Relaxed structures: TiV4W

Biaxial strain was applied to TiV4W in the (001) plane. Positive strain is tensile. The atoms and the rest of the lattice relaxed, so that the only stress is the imposed one.

TiV4W (F-43m), relaxed in LDA (VASP):
{"group": "F-43m", "cell": {"a": 6.892}, "sites": [["Ti", "4a", 0, 0, 0], ["V", "16e", 0.1251, 0.1251, 0.6251], ["W", "4c", 0.25, 0.25, 0.25]]}

TiV4W (F-43m), -2% biaxial strain in the (001) plane, relaxed in r2SCAN (our DFT code):
{"group": "I-4m2", "cell": {"a": 4.85, "c": 7.169}, "sites": [["Ti", "2a", 0, 0, 0], ["V", "8i", 0, 0.2495, 0.3738], ["W", "2d", 0, 0.5, 0.75]]}

TiV4W (F-43m), -2% biaxial strain in the (001) plane, relaxed in PBEsol (our DFT code):
{"group": "I-4m2", "cell": {"a": 4.816, "c": 7.117}, "sites": [["Ti", "2a", 0, 0, 0], ["V", "8i", 0, 0.2497, 0.3743], ["W", "2d", 0, 0.5, 0.75]]}

TiV4W (F-43m), -2% biaxial strain in the (001) plane, relaxed in TM (VASP):
{"group": "I-4m2", "cell": {"a": 4.852, "c": 7.168}, "sites": [["Ti", "2a", 0, 0, 0], ["V", "8i", 0, 0.2491, 0.3738], ["W", "2d", 0, 0.5, 0.75]]}

TiV4W (F-43m), -2% biaxial strain in the (001) plane, relaxed in HSEsol (our DFT code):
{"group": "I-4m2", "cell": {"a": 4.789, "c": 7.084}, "sites": [["Ti", "2a", 0, 0, 0], ["V", "8i", 0, 0.2498, 0.3729], ["W", "2d", 0, 0.5, 0.75]]}

TiV4W (F-43m), -2% biaxial strain in the (001) plane, relaxed in HSE06 (our DFT code):
{"group": "I-4m2", "cell": {"a": 4.826, "c": 7.141}, "sites": [["Ti", "2a", 0, 0, 0], ["V", "8i", 0, 0.2498, 0.3726], ["W", "2d", 0, 0.5, 0.75]]}

TiV4W (F-43m), -1% biaxial strain in the (001) plane, relaxed in r2SCAN (our DFT code):
{"group": "I-4m2", "cell": {"a": 4.899, "c": 7.086}, "sites": [["Ti", "2a", 0, 0, 0], ["V", "8i", 0, 0.2499, 0.374], ["W", "2d", 0, 0.5, 0.75]]}

TiV4W (F-43m), -1% biaxial strain in the (001) plane, relaxed in PBEsol (our DFT code):
{"group": "I-4m2", "cell": {"a": 4.866, "c": 7.034}, "sites": [["Ti", "2a", 0, 0, 0], ["V", "8i", 0, 0.2499, 0.3745], ["W", "2d", 0, 0.5, 0.75]]}

TiV4W (F-43m), -1% biaxial strain in the (001) plane, relaxed in TM (VASP):
{"group": "I-4m2", "cell": {"a": 4.901, "c": 7.083}, "sites": [["Ti", "2a", 0, 0, 0], ["V", "8i", 0, 0.2498, 0.3741], ["W", "2d", 0, 0.5, 0.75]]}

TiV4W (F-43m), -1% biaxial strain in the (001) plane, relaxed in HSEsol (our DFT code):
{"group": "I-4m2", "cell": {"a": 4.838, "c": 7.005}, "sites": [["Ti", "2a", 0, 0, 0], ["V", "8i", 0, 0.2499, 0.3727], ["W", "2d", 0, 0.5, 0.75]]}

TiV4W (F-43m), -1% biaxial strain in the (001) plane, relaxed in HSE06 (our DFT code):
{"group": "I-4m2", "cell": {"a": 4.875, "c": 7.062}, "sites": [["Ti", "2a", 0, 0, 0], ["V", "8i", 0, 0.2499, 0.3723], ["W", "2d", 0, 0.5, 0.75]]}

TiV4W (F-43m), +1% biaxial strain in the (001) plane, relaxed in r2SCAN (our DFT code):
{"group": "I-4m2", "cell": {"a": 4.998, "c": 6.908}, "sites": [["Ti", "2a", 0, 0, 0], ["V", "8i", 0, 0.2522, 0.3762], ["W", "2d", 0, 0.5, 0.75]]}

TiV4W (F-43m), +1% biaxial strain in the (001) plane, relaxed in PBEsol (our DFT code):
{"group": "I-4m2", "cell": {"a": 4.964, "c": 6.867}, "sites": [["Ti", "2a", 0, 0, 0], ["V", "8i", 0, 0.2508, 0.3753], ["W", "2d", 0, 0.5, 0.75]]}

TiV4W (F-43m), +1% biaxial strain in the (001) plane, relaxed in TM (VASP):
{"group": "I-4m2", "cell": {"a": 5.0, "c": 6.921}, "sites": [["Ti", "2a", 0, 0, 0], ["V", "8i", 0, 0.2532, 0.3773], ["W", "2d", 0, 0.5, 0.75]]}

TiV4W (F-43m), +1% biaxial strain in the (001) plane, relaxed in HSEsol (our DFT code) (doubtful: the cells may differ in a second way, such as a distortion that only some of them made, so their differences needn't come from the stated change):
{"group": "I-4m2", "cell": {"a": 4.936, "c": 6.801}, "sites": [["Ti", "2a", 0, 0, 0], ["V", "8i", 0, 0.258, 0.3818], ["W", "2d", 0, 0.5, 0.75]]}

TiV4W (F-43m), +1% biaxial strain in the (001) plane, relaxed in HSE06 (our DFT code) (doubtful: the cells may differ in a second way, such as a distortion that only some of them made, so their differences needn't come from the stated change):
{"group": "I-4m2", "cell": {"a": 4.974, "c": 6.848}, "sites": [["Ti", "2a", 0, 0, 0], ["V", "8i", 0, 0.2586, 0.3823], ["W", "2d", 0, 0.5, 0.75]]}

TiV4W (F-43m), +2% biaxial strain in the (001) plane, relaxed in r2SCAN (our DFT code):
{"group": "I-4m2", "cell": {"a": 5.048, "c": 6.825}, "sites": [["Ti", "2a", 0, 0, 0], ["V", "8i", 0, 0.2544, 0.3788], ["W", "2d", 0, 0.5, 0.75]]}

TiV4W (F-43m), +2% biaxial strain in the (001) plane, relaxed in PBEsol (our DFT code):
{"group": "I-4m2", "cell": {"a": 5.013, "c": 6.787}, "sites": [["Ti", "2a", 0, 0, 0], ["V", "8i", 0, 0.2516, 0.3763], ["W", "2d", 0, 0.5, 0.75]]}

TiV4W (F-43m), +2% biaxial strain in the (001) plane, relaxed in LDA (VASP):
{"group": "I-4m2", "cell": {"a": 4.97, "c": 6.725}, "sites": [["Ti", "2a", 0, 0, 0], ["V", "8i", 0, 0.2513, 0.376], ["W", "2d", 0, 0.5, 0.75]]}

TiV4W (F-43m), +2% biaxial strain in the (001) plane, relaxed in TM (VASP):
{"group": "I-4m2", "cell": {"a": 5.05, "c": 6.839}, "sites": [["Ti", "2a", 0, 0, 0], ["V", "8i", 0, 0.2556, 0.3802], ["W", "2d", 0, 0.5, 0.75]]}

TiV4W (F-43m), +2% biaxial strain in the (001) plane, relaxed in HSEsol (our DFT code) (doubtful: the cells may differ in a second way, such as a distortion that only some of them made, so their differences needn't come from the stated change):
{"group": "I-4m2", "cell": {"a": 4.984, "c": 6.734}, "sites": [["Ti", "2a", 0, 0, 0], ["V", "8i", 0, 0.2586, 0.3827], ["W", "2d", 0, 0.5, 0.75]]}

TiV4W (F-43m), +2% biaxial strain in the (001) plane, relaxed in HSE06 (our DFT code) (doubtful: the cells may differ in a second way, such as a distortion that only some of them made, so their differences needn't come from the stated change):
{"group": "I-4m2", "cell": {"a": 5.023, "c": 6.781}, "sites": [["Ti", "2a", 0, 0, 0], ["V", "8i", 0, 0.2592, 0.3831], ["W", "2d", 0, 0.5, 0.75]]}

TiV4W (F-43m), +2% biaxial strain in the (001) plane, other dimensions held, relaxed in r2SCAN (our DFT code):
{"group": "I-4m2", "cell": {"a": 5.048, "c": 6.999}, "sites": [["Ti", "2a", 0, 0, 0], ["V", "8i", 0, 0.2532, 0.3773], ["W", "2d", 0, 0.5, 0.75]]}

TiV4W (F-43m), +2% biaxial strain in the (001) plane, other dimensions held, relaxed in PBEsol (our DFT code):
{"group": "I-4m2", "cell": {"a": 5.013, "c": 6.951}, "sites": [["Ti", "2a", 0, 0, 0], ["V", "8i", 0, 0.2511, 0.3756], ["W", "2d", 0, 0.5, 0.75]]}

TiV4W (F-43m), +2% biaxial strain in the (001) plane, other dimensions held, relaxed in TM (VASP):
{"group": "I-4m2", "cell": {"a": 5.05, "c": 7.001}, "sites": [["Ti", "2a", 0, 0, 0], ["V", "8i", 0, 0.2544, 0.3791], ["W", "2d", 0, 0.5, 0.75]]}

TiV4W (F-43m), +2% biaxial strain in the (001) plane, other dimensions held, relaxed in HSEsol (our DFT code) (doubtful: the cells may differ in a second way, such as a distortion that only some of them made, so their differences needn't come from the stated change):
{"group": "I-4m2", "cell": {"a": 4.984, "c": 6.911}, "sites": [["Ti", "2a", 0, 0, 0], ["V", "8i", 0, 0.259, 0.3826], ["W", "2d", 0, 0.5, 0.75]]}

TiV4W (F-43m), +2% biaxial strain in the (001) plane, other dimensions held, relaxed in HSE06 (our DFT code) (doubtful: the cells may differ in a second way, such as a distortion that only some of them made, so their differences needn't come from the stated change):
{"group": "I-4m2", "cell": {"a": 5.023, "c": 6.964}, "sites": [["Ti", "2a", 0, 0, 0], ["V", "8i", 0, 0.2595, 0.3829], ["W", "2d", 0, 0.5, 0.75]]}
